Relaxed structures: Sr2AlO4

In Sr2AlO4, every Al atom was replaced by Sc or Ga. Each began in the structure of Sr2AlO4, and the atoms and the lattice relaxed within its symmetry.

Sr2AlO4 (I4/mmm), relaxed in LDA (VASP):
{"group": "I4/mmm", "cell": {"a": 3.73, "c": 12.376}, "sites": [["Al", "2a", 0, 0, 0], ["O", "4c", 0, 0.5, 0], ["O", "4e", 0, 0, 0.1567], ["Sr", "4e", 0, 0, 0.3557]]}

Sr2AlO4 (I4/mmm), relaxed in LAK (VASP):
{"group": "I4/mmm", "cell": {"a": 3.81, "c": 12.626}, "sites": [["Al", "2a", 0, 0, 0], ["O", "4c", 0, 0.5, 0], ["O", "4e", 0, 0, 0.1548], ["Sr", "4e", 0, 0, 0.356]]}

Sr2AlO4 (I4/mmm), relaxed in rMS-RPBEl (VASP):
{"group": "I4/mmm", "cell": {"a": 3.845, "c": 12.645}, "sites": [["Al", "2a", 0, 0, 0], ["O", "4c", 0, 0.5, 0], ["O", "4e", 0, 0, 0.1545], ["Sr", "4e", 0, 0, 0.3571]]}

Sr2AlO4 (I4/mmm), relaxed in HSE12s (our DFT code):
{"group": "I4/mmm", "cell": {"a": 3.8, "c": 12.281}, "sites": [["Al", "2a", 0, 0, 0], ["O", "4c", 0, 0.5, 0], ["O", "4e", 0, 0, 0.1541], ["Sr", "4e", 0, 0, 0.3584]]}

Sr2AlO4 (I4/mmm), relaxed in HSE06 (our DFT code):
{"group": "I4/mmm", "cell": {"a": 3.822, "c": 12.323}, "sites": [["Al", "2a", 0, 0, 0], ["O", "4c", 0, 0.5, 0], ["O", "4e", 0, 0, 0.1542], ["Sr", "4e", 0, 0, 0.3587]]}

Sr2ScO4 (I4/mmm), unstable to distortion according to a learned potential, relaxed in PBEsol (our DFT code):
{"group": "I4/mmm", "cell": {"a": 4.046, "c": 12.556}, "sites": [["O", "4c", 0, 0.5, 0], ["O", "4e", 0, 0, 0.1677], ["Sc", "2a", 0, 0, 0], ["Sr", "4e", 0, 0, 0.3585]]}

Sr2ScO4 (I4/mmm), unstable to distortion according to a learned potential, relaxed in LDA (VASP):
{"group": "I4/mmm", "cell": {"a": 4.006, "c": 12.463}, "sites": [["O", "4c", 0, 0.5, 0], ["O", "4e", 0, 0, 0.1676], ["Sc", "2a", 0, 0, 0], ["Sr", "4e", 0, 0, 0.3586]]}

Sr2ScO4 (I4/mmm), unstable to distortion according to a learned potential, relaxed in LAK (VASP):
{"group": "I4/mmm", "cell": {"a": 4.112, "c": 12.784}, "sites": [["O", "4c", 0, 0.5, 0], ["O", "4e", 0, 0, 0.1674], ["Sc", "2a", 0, 0, 0], ["Sr", "4e", 0, 0, 0.3584]]}

Sr2ScO4 (I4/mmm), unstable to distortion according to a learned potential, relaxed in rMS-RPBEl (VASP):
{"group": "I4/mmm", "cell": {"a": 4.145, "c": 12.792}, "sites": [["O", "4c", 0, 0.5, 0], ["O", "4e", 0, 0, 0.1673], ["Sc", "2a", 0, 0, 0], ["Sr", "4e", 0, 0, 0.3588]]}

Sr2ScO4 (I4/mmm), unstable to distortion according to a learned potential, relaxed in HSE12s (our DFT code):
{"group": "I4/mmm", "cell": {"a": 4.082, "c": 12.498}, "sites": [["O", "4c", 0, 0.5, 0], ["O", "4e", 0, 0, 0.1669], ["Sc", "2a", 0, 0, 0], ["Sr", "4e", 0, 0, 0.3594]]}

Sr2ScO4 (I4/mmm), unstable to distortion according to a learned potential, relaxed in HSE06 (our DFT code):
{"group": "I4/mmm", "cell": {"a": 4.098, "c": 12.536}, "sites": [["O", "4c", 0, 0.5, 0], ["O", "4e", 0, 0, 0.1671], ["Sc", "2a", 0, 0, 0], ["Sr", "4e", 0, 0, 0.3596]]}

Sr2GaO4 (I4/mmm), relaxed in PBEsol (our DFT code):
{"group": "I4/mmm", "cell": {"a": 3.879, "c": 12.467}, "sites": [["Ga", "2a", 0, 0, 0], ["O", "4c", 0, 0.5, 0], ["O", "4e", 0, 0, 0.1615], ["Sr", "4e", 0, 0, 0.3577]]}

Sr2GaO4 (I4/mmm), relaxed in LDA (VASP):
{"group": "I4/mmm", "cell": {"a": 3.832, "c": 12.398}, "sites": [["Ga", "2a", 0, 0, 0], ["O", "4c", 0, 0.5, 0], ["O", "4e", 0, 0, 0.1615], ["Sr", "4e", 0, 0, 0.3571]]}

Sr2GaO4 (I4/mmm), relaxed in LAK (VASP):
{"group": "I4/mmm", "cell": {"a": 3.925, "c": 12.689}, "sites": [["Ga", "2a", 0, 0, 0], ["O", "4c", 0, 0.5, 0], ["O", "4e", 0, 0, 0.1606], ["Sr", "4e", 0, 0, 0.3571]]}

Sr2GaO4 (I4/mmm), relaxed in rMS-RPBEl (VASP):
{"group": "I4/mmm", "cell": {"a": 3.961, "c": 12.649}, "sites": [["Ga", "2a", 0, 0, 0], ["O", "4c", 0, 0.5, 0], ["O", "4e", 0, 0, 0.1604], ["Sr", "4e", 0, 0, 0.3586]]}

Sr2GaO4 (I4/mmm), relaxed in HSE12s (our DFT code):
{"group": "I4/mmm", "cell": {"a": 3.902, "c": 12.344}, "sites": [["Ga", "2a", 0, 0, 0], ["O", "4c", 0, 0.5, 0], ["O", "4e", 0, 0, 0.1594], ["Sr", "4e", 0, 0, 0.3591]]}

Sr2GaO4 (I4/mmm), relaxed in HSE06 (our DFT code):
{"group": "I4/mmm", "cell": {"a": 3.928, "c": 12.377}, "sites": [["Ga", "2a", 0, 0, 0], ["O", "4c", 0, 0.5, 0], ["O", "4e", 0, 0, 0.1597], ["Sr", "4e", 0, 0, 0.3595]]}

Sr2GaO4 (I4/mmm), held on the lattice of Sr2AlO4, relaxed in r2SCAN (our DFT code):
{"group": "I4/mmm", "cell": {"a": 3.783, "c": 12.538}, "sites": [["Ga", "2a", 0, 0, 0], ["O", "4c", 0, 0.5, 0], ["O", "4e", 0, 0, 0.162], ["Sr", "4e", 0, 0, 0.3558]]}

Sr2GaO4 (I4/mmm), held on the lattice of Sr2AlO4, relaxed in PBEsol (our DFT code):
{"group": "I4/mmm", "cell": {"a": 3.768, "c": 12.461}, "sites": [["Ga", "2a", 0, 0, 0], ["O", "4c", 0, 0.5, 0], ["O", "4e", 0, 0, 0.1631], ["Sr", "4e", 0, 0, 0.3558]]}

Sr2GaO4 (I4/mmm), held on the lattice of Sr2AlO4, relaxed in LDA (VASP):
{"group": "I4/mmm", "cell": {"a": 3.73, "c": 12.376}, "sites": [["Ga", "2a", 0, 0, 0], ["O", "4c", 0, 0.5, 0], ["O", "4e", 0, 0, 0.1629], ["Sr", "4e", 0, 0, 0.3555]]}

Sr2GaO4 (I4/mmm), held on the lattice of Sr2AlO4, relaxed in LAK (VASP):
{"group": "I4/mmm", "cell": {"a": 3.81, "c": 12.626}, "sites": [["Ga", "2a", 0, 0, 0], ["O", "4c", 0, 0.5, 0], ["O", "4e", 0, 0, 0.1622], ["Sr", "4e", 0, 0, 0.3554]]}

Sr2GaO4 (I4/mmm), held on the lattice of Sr2AlO4, relaxed in rMS-RPBEl (VASP):
{"group": "I4/mmm", "cell": {"a": 3.845, "c": 12.646}, "sites": [["Ga", "2a", 0, 0, 0], ["O", "4c", 0, 0.5, 0], ["O", "4e", 0, 0, 0.1621], ["Sr", "4e", 0, 0, 0.3565]]}

Sr2GaO4 (I4/mmm), held on the lattice of Sr2AlO4, relaxed in HSE12s (our DFT code):
{"group": "I4/mmm", "cell": {"a": 3.8, "c": 12.283}, "sites": [["Ga", "2a", 0, 0, 0], ["O", "4c", 0, 0.5, 0], ["O", "4e", 0, 0, 0.1614], ["Sr", "4e", 0, 0, 0.3578]]}

Sr2GaO4 (I4/mmm), held on the lattice of Sr2AlO4, relaxed in HSE06 (our DFT code):
{"group": "I4/mmm", "cell": {"a": 3.821, "c": 12.326}, "sites": [["Ga", "2a", 0, 0, 0], ["O", "4c", 0, 0.5, 0], ["O", "4e", 0, 0, 0.1616], ["Sr", "4e", 0, 0, 0.3579]]}
